Crystal record: Pt4Te3S (I-42m)

This crystal was modelled from PtS (P42/mmc) by replacing 75% of the S by Te in an ordered pattern.

We optimised the atoms and lattice with plane-wave PBEsol in VASP, keeping the symmetry. For comparison we relaxed it with the machine-learned potential PET-OMAD-S and LDA (Quantum ESPRESSO).

Computing times, on virtual CPUs of a shared Intel Xeon server
Method | k-points | One run
PBEsol (VASP) | 8×8×8 | not given
LDA (Quantum ESPRESSO) | 8×8×8 | 1.7 min on 8 CPUs
PET-OMAD-S | n/a | under 1 s on 1 CPU
One run is the wall time to compute the 8-atom cell from scratch, at fixed geometry with those k-points, plus any analysis of its bands, orbitals and charges, which differs between methods.

The formation energy's elemental references include the S8 molecule. The density of states is a broadened average over interpolated bands, and can be 20% or more from the value at the Fermi level itself.

Property | Method and value
Formation energy (eV/atom) | PBEsol gives −0.186, PET-OMAD-S gives −0.150, LDA gives −0.118
Volume per atom (Å³) | PBEsol gives 23.95, PET-OMAD-S gives 24.16, LDA gives 23.63
Bulk modulus (GPa) | PBEsol gives 103, PET-OMAD-S gives 91
Density of states within 0.4 eV of E_F (states/eV per atom) | PBEsol gives 0.30, LDA gives 0.29
Shear modulus (GPa) | PBEsol gives 17, PET-OMAD-S gives 13

It has no band gap in PBEsol, and the states at the Fermi level are mainly Pt d and Te p. In Quantum ESPRESSO, PBEsol gives a formation energy of −0.124 eV/atom.

At 0 K, PBEsol finds it unstable, with imaginary vibration in a supercell of 16 atoms (down to 28i cm⁻¹).

data_Pt4Te3S
_symmetry_space_group_name_H-M 'I-42m'
_symmetry_Int_Tables_number 121
_cell_length_a 5.363
_cell_length_b 5.363
_cell_length_c 13.324
_cell_angle_alpha 90
_cell_angle_beta 90
_cell_angle_gamma 90
loop_
_atom_site_label
_atom_site_fract_x
_atom_site_fract_y
_atom_site_fract_z
Te1 0 0 0.2436
Te2 0 0 0
S1 0 0 0.5
Pt1 0.2383 0.2383 0.3804